Relaxed structures: Au2InSn

The outermost plane of In on both faces of a (100) film of Au2InSn was replaced by Ag, Sb or Bi. The film has 16 atoms in its cell. They relaxed, at the in-plane lattice that an earlier step gave it.

A (100) film of Au2InSn, about 8 Å thick ({11-20} on the underlying hexagonal axes), relaxed in PBEsol:
16
Lattice="5.5891 0 0 0 7.387 0 0 0 19.3724" pbc="T T F"
Sn 4.192 3.171 6.361
In 1.397 0.632 6.494
Au 2.815 5.613 6.611
Au 5.569 5.613 6.611
Au 2.811 1.935 8.54
Au 5.572 1.935 8.54
Sn 1.397 4.329 8.588
In 4.192 6.844 8.771
In 1.397 0.543 10.602
Sn 4.192 3.059 10.784
Au 0.017 5.452 10.832
Au 2.778 5.452 10.832
Au 0.021 1.774 12.761
Au 2.774 1.774 12.761
In 4.192 6.755 12.879
Sn 1.397 4.217 13.011

A (100) film of Au2InSn, about 8 Å thick ({11-20} on the underlying hexagonal axes), with Ag for the outermost In, relaxed in PBEsol:
16
Lattice="5.5891 0 0 0 7.387 0 0 0 19.6521" pbc="T T F"
Sn 4.192 2.251 6.316
Au 2.805 4.556 6.868
Au 5.579 4.556 6.868
Ag 1.397 6.714 7.998
In 4.192 6.54 8.432
Au 0.017 1.624 8.668
Au 2.777 1.624 8.668
Sn 1.397 4.044 9.187
Sn 4.192 3.344 10.465
Au 2.812 5.763 10.984
Au 5.572 5.763 10.984
In 1.397 0.848 11.22
Ag 4.192 0.674 11.654
Au 0.01 2.832 12.784
Au 2.784 2.832 12.784
Sn 1.397 5.137 13.336

A (100) film of Au2InSn, about 8 Å thick ({11-20} on the underlying hexagonal axes), with Sb for the outermost In, relaxed in PBEsol:
16
Lattice="5.5891 0 0 0 7.387 0 0 0 19.6521" pbc="T T F"
Sb 1.397 0.766 6.427
Sn 4.192 3.296 6.53
Au 2.805 5.781 6.854
Au 5.579 5.781 6.854
Au 2.803 1.894 8.598
Au 5.581 1.894 8.598
Sn 1.397 4.342 8.81
In 4.192 6.857 9.006
In 1.397 0.531 10.646
Sn 4.192 3.046 10.842
Au 0.008 5.494 11.054
Au 2.786 5.494 11.054
Au 0.011 1.607 12.798
Au 2.784 1.607 12.798
Sn 1.397 4.091 13.122
Sb 4.192 6.621 13.225

A (100) film of Au2InSn, about 8 Å thick ({11-20} on the underlying hexagonal axes), with Bi for the outermost In, relaxed in PBEsol:
16
Lattice="5.5891 0 0 0 7.387 0 0 0 19.6521" pbc="T T F"
Bi 1.397 0.795 6.341
Sn 4.192 3.18 6.524
Au 2.804 5.669 6.811
Au 5.579 5.669 6.811
Au 2.799 1.878 8.656
Au 5.585 1.878 8.656
Sn 1.397 4.318 8.807
In 4.192 6.838 8.919
In 1.397 0.549 10.733
Sn 4.192 3.07 10.845
Au 0.004 5.509 10.996
Au 2.79 5.509 10.996
Au 0.01 1.718 12.841
Au 2.785 1.718 12.841
Sn 1.397 4.208 13.128
Bi 4.192 6.593 13.311
